Orthorhombic AgAuGa8 from first principles

This crystal was derived from AuSn4 (Aea2) by replacing 50% of the Au by Ag in an ordered pattern, then replacing Sn by Ga.

Structure relaxed by r2SCAN in the program VASP. Relaxed separately: PBEsol (VASP) and the machine-learned potential MACE-MPA-0.

Computing times, on virtual CPUs of a shared Intel Xeon server
Method | k-points | One run
r2SCAN (VASP) | 5×5×5 | not given
PBEsol (VASP) | 5×5×5 | not given
MS2 (GPAW) | 5×5×5 | 7.4 min on 2 CPUs
MACE-MPA-0 | n/a | under 1 s on 1 CPU
One run is the wall time to compute the 10-atom cell from scratch, at fixed geometry with those k-points, plus any analysis of its bands, orbitals and charges, which differs between methods.

In a related crystal, the density of states at E_F still moved on a denser k-mesh. Optical values are for the mean permittivity over polarisations, from direct transitions, broadened by 0.1 eV or more, and lack excitons, local fields and phonons. They have a k-mesh of their own (8×8×8), which can leave them a few per cent off. Free electrons have Gaussian fillings of 0.2 eV here, and an assumed damping of 0.1 eV. In tests on known metals, the reflectance of orange or red light was typically 5 points off, but up to 30 in coloured ones such as copper and gold. In tests on known crystals, the index and extinction at 193 nm were typically 0.1 off, and at times 0.6. The density of states is a broadened average over interpolated bands, and can be 20% or more from the value at the Fermi level itself.

Property | r2SCAN | PBEsol | MACE-MPA-0
Formation energy (eV/atom) | 0.022 | −0.038 | −0.044
Volume per atom (Å³) | 18.47 | 18.17 | 19.34
Reflectance at 589 nm (%) | 79.5 | 81.9 | n/a
Refractive index at 589 nm | 2.34 | 2.10 | n/a
Extinction coefficient at 193 nm | 1.89 | 1.89 | n/a
Density of states at E_F (states/eV per atom) | 0.37 | 0.38 | n/a

It has no band gap in r2SCAN, and the states at the Fermi level are mainly Ga p and Ga s.

At 0 K, MACE-MPA-0 finds almost no stiffness against one strain. In r2SCAN it is unstable against its elements.

data_AgAuGa8
_symmetry_space_group_name_H-M 'C222'
_symmetry_Int_Tables_number 21
_cell_length_a 5.739
_cell_length_b 12.013
_cell_length_c 5.358
_cell_angle_alpha 90
_cell_angle_beta 90
_cell_angle_gamma 90
loop_
_atom_site_label
_atom_site_fract_x
_atom_site_fract_y
_atom_site_fract_z
Ga1 0.316 0.1464 0.1829
Ga2 0.185 0.1465 0.6823
Ag1 0 0 0
Au1 0 0.5 0.5